Tetragonal Ni2Si5 from first principles

This crystal was built from Fe2Si5 (P4/mmm) by replacing Fe by Ni.

How was it computed?
VASP relaxed the cell in PBE, with PBE PAW potentials (Si, Ni), a 500 eV cutoff, Gaussian smearing of 0.1 eV. A copy was also relaxed with the machine-learned potential MACE-MPA-0.

Computing times, on virtual CPUs of a shared server
Method | k-points | One run
PBE (VASP) | 12×12×1 | 2 min on 8 CPUs
MACE-MPA-0 | n/a | under 1 s on 1 CPU
One run is the wall time to compute the 14-atom cell from scratch, at fixed geometry with those k-points, plus any analysis of its bands, orbitals and charges, which differs between methods.

The density of states is a broadened average over interpolated bands, and can be 20% or more from the value at the Fermi level itself. The properties listed below are for a state with no moment on Ni.

Where are the atoms?
The crystal is tetragonal, P4/mmm (No. 123), with a = 2.721 Å, c = 26.214 Å. Its sites are Si 2h (1/2, 1/2, 0.1409), 2h (1/2, 1/2, 0.3422), 2h (1/2, 1/2, 0.4545), 2h (1/2, 1/2, 0.2528), 2h (1/2, 1/2, 0.0494); Ni 2g (0, 0, 0.1993), 2g (0, 0, 0.3968).

What does the calculation predict?
Property | Method and value
Formation energy (eV/atom) | PBE gives −0.103, MACE-MPA-0 gives −0.131
Volume per atom (Å³) | PBE gives 13.87, MACE-MPA-0 gives 13.58
Bulk modulus (GPa) | MACE-MPA-0 gives 128
Density of states within 0.4 eV of E_F (states/eV per atom) | PBE gives 0.35

It has no band gap in PBE, and the states at the Fermi level are mainly Ni d and Si p.

What is known of its stability?
At 0 K, MACE-MPA-0 finds no imaginary vibration at the zone centre.